Relaxed structures: Cu3Sn

In Cu3Sn, every Cu atom was replaced by Pd or Au. Each began in the structure of Cu3Sn, and the atoms and the lattice relaxed within its symmetry.

Cu3Sn (Pmmn), relaxed in vdW-DF2 (VASP) (doubtful: it relaxed to a cell whose proportions differ from the given one's by over 8%):
{"group": "Pmmn", "origin": 2, "cell": {"a": 4.365, "b": 5.73, "c": 5.391}, "sites": [["Cu", "2a", 0.25, 0.25, 0.2464], ["Cu", "4e", 0.25, 0.5081, 0.6467], ["Sn", "2b", 0.25, 0.75, 0.1381]]}

Pd3Sn (Pmmn), relaxed in vdW-DF2 (VASP):
{"group": "Pmmn", "origin": 2, "cell": {"a": 4.862, "b": 5.998, "c": 5.009}, "sites": [["Pd", "2a", 0.25, 0.25, 0.1922], ["Pd", "4e", 0.25, 0.5004, 0.691], ["Sn", "2b", 0.25, 0.75, 0.1951]]}

Pd3Sn (Pmmn), relaxed in HSE06 (our DFT code):
{"group": "Pmmn", "origin": 2, "cell": {"a": 4.62, "b": 5.767, "c": 4.787}, "sites": [["Pd", "2a", 0.25, 0.25, 0.1852], ["Pd", "4e", 0.25, 0.5008, 0.687], ["Sn", "2b", 0.25, 0.75, 0.1905]]}

Pd3Sn (Pmmn), held on the lattice of Cu3Sn, relaxed in r2SCAN (our DFT code):
{"group": "Pmmn", "origin": 2, "cell": {"a": 4.28, "b": 5.477, "c": 4.788}, "sites": [["Pd", "2a", 0.25, 0.25, 0.1705], ["Pd", "4e", 0.25, 0.5004, 0.6713], ["Sn", "2b", 0.25, 0.75, 0.175]]}

Pd3Sn (Pmmn), held on the lattice of Cu3Sn, relaxed in PBEsol (our DFT code):
{"group": "Pmmn", "origin": 2, "cell": {"a": 4.256, "b": 5.437, "c": 4.78}, "sites": [["Pd", "2a", 0.25, 0.25, 0.1712], ["Pd", "4e", 0.25, 0.5004, 0.67], ["Sn", "2b", 0.25, 0.75, 0.173]]}

Pd3Sn (Pmmn), held on the lattice of Cu3Sn, relaxed in vdW-DF2 (VASP) (doubtful: it relaxed to a cell whose proportions differ from the given one's by over 8%):
{"group": "Pmmn", "origin": 2, "cell": {"a": 4.365, "b": 5.687, "c": 5.445}, "sites": [["Pd", "2a", 0.25, 0.25, 0.1334], ["Pd", "4e", 0.25, 0.5056, 0.6575], ["Sn", "2b", 0.25, 0.75, 0.1884]]}

Pd3Sn (Pmmn), held on the lattice of Cu3Sn, relaxed in HSE06 (our DFT code):
{"group": "Pmmn", "origin": 2, "cell": {"a": 4.361, "b": 5.476, "c": 4.83}, "sites": [["Pd", "2a", 0.25, 0.25, 0.1687], ["Pd", "4e", 0.25, 0.5006, 0.6719], ["Sn", "2b", 0.25, 0.75, 0.1774]]}
